BiNbC2 (P63mc)

This crystal was derived from BiVC2 (P63mc; itself made from SiC by substitution) by replacing V by Nb.

Our DFT code relaxed the cell in r2SCAN+D3(BJ), with our DFT code's soft PAW datasets, plane waves to 500 eV, Gaussian smearing of 0.02 eV. That geometry also served for the hybrid HSE03 (our DFT code). A copy was also relaxed with PBE+D3(BJ) (our DFT code).

Computing times, on virtual CPUs of a shared Intel Xeon (Granite Rapids) server
Method | k-points | One run
r2SCAN+D3(BJ) (our DFT code) | 9×9×2 | 71 s on 1 CPU
r2SCAN+D3(BJ) (VASP) | 9×9×2 | not given
PBE+D3(BJ) (our DFT code) | 9×9×2 | 40 s on 1 CPU
HSE03 (our DFT code) | 5×5×1 | 63 s on 1 CPU
One run is the wall time to compute the 8-atom cell from scratch, at fixed geometry with those k-points, plus any analysis of its bands, orbitals and charges, which differs between methods.

A machine-learned potential finds that this structure, once disturbed, distorts and gains at least 46 meV per atom. Spin-orbit coupling is left out of the properties listed below, though the crystal holds Bi. The formation energy's elemental references include diamond-cubic C.

Property | r2SCAN+D3(BJ) | HSE03 | PBE+D3(BJ)
Band gap (eV) | 0.56 | 0.71 | 0.33
Formation energy (eV/atom) | 0.676 | n/a | 0.774
Volume per atom (Å³) | 19.09 | n/a | 18.49
Harmonic-mean electron mass (m_e) | 0.413 | n/a | 0.461
Harmonic-mean hole mass (m_e) | 0.44 | n/a | n/a
Highest TO phonon at Γ (cm⁻¹) | n/a | n/a | 720

In r2SCAN+D3(BJ) the gap is indirect; the conduction edge is mainly Nb d.

At 0 K, PBE+D3(BJ) finds a vibration that is very soft or unstable. In r2SCAN+D3(BJ) it is unstable against its elements.

The crystal is hexagonal (P63mc). Its primitive cell in POSCAR format:
BiNbC2
1.0
3.4629 0 0
-1.7315 2.999 0
0 0 14.7048
C Nb Bi
4 2 2
Direct
0.6667 0.3333 0.7078
0.3333 0.6667 0.2078
0 0 0.5346
0 0 0.0346
0 0 0.6758
0 0 0.1758
0.6667 0.3333 0.9578
0.3333 0.6667 0.4578

Nb has 4 C at 2.05 to 2.08 Å; Bi has 3 C at 2.30 Å.